TaNb3Pt (Cm)

TaNb3Pt was modelled from Ta4Pt (I4/m) by replacing 75% of the Ta by Nb in an ordered pattern.

We optimised the atoms and lattice with plane-wave r2SCAN in our DFT code, keeping the symmetry. We then ran LDA (VASP) on the result. For comparison we relaxed it with PBEsol (our DFT code) and the machine-learned potential PET-OMat-S.

Computing times, on virtual CPUs of a shared AMD EPYC server
Method | k-points | One run
r2SCAN (our DFT code) | 12×12×12 | 2.6 min on 2 CPUs
PBEsol (our DFT code) | 12×12×12 | 3 min on 1 CPU
LDA (VASP) | 12×12×12 | not given
PET-OMat-S | n/a | under 1 s on 1 CPU
One run is the wall time to compute the 5-atom cell from scratch, at fixed geometry with those k-points, plus any analysis of its bands, orbitals and charges, which differs between methods.

The density of states is a broadened average over interpolated bands, and can be 20% or more from the value at the Fermi level itself.

The crystal is monoclinic, Cm (No. 8), with a = 10.109 Å, b = 3.397 Å, c = 7.125 Å, β = 134.7°. Its sites are Ta 2a (0.3956, 0, 0.197); Nb 2a (0.6034, 0, 0.799), 2a (0.1977, 0, 0.594), 2a (0.8025, 0, 0.408); Pt 2a (0.0008, 0, 0.002).

Property | r2SCAN | PBEsol | PET-OMat-S | LDA
Formation energy (eV/atom) | −0.300 | −0.272 | −0.248 | n/a
Volume per atom (Å³) | 17.39 | 17.00 | 17.70 | n/a
Bulk modulus (GPa) | n/a | 214 | 192 | n/a
Density of states within 0.4 eV of E_F (states/eV per atom) | 0.79 | 0.83 | n/a | 0.86
Shear modulus (GPa) | n/a | 78 | 60 | n/a
Debye temperature from elasticity (K) | n/a | 321 | 285 | n/a

It has no band gap in r2SCAN.

At 0 K, r2SCAN finds no imaginary vibration at the zone centre, though PET-OMat-S finds it unstable, with imaginary vibration in a supercell of 40 atoms (down to 26i cm⁻¹).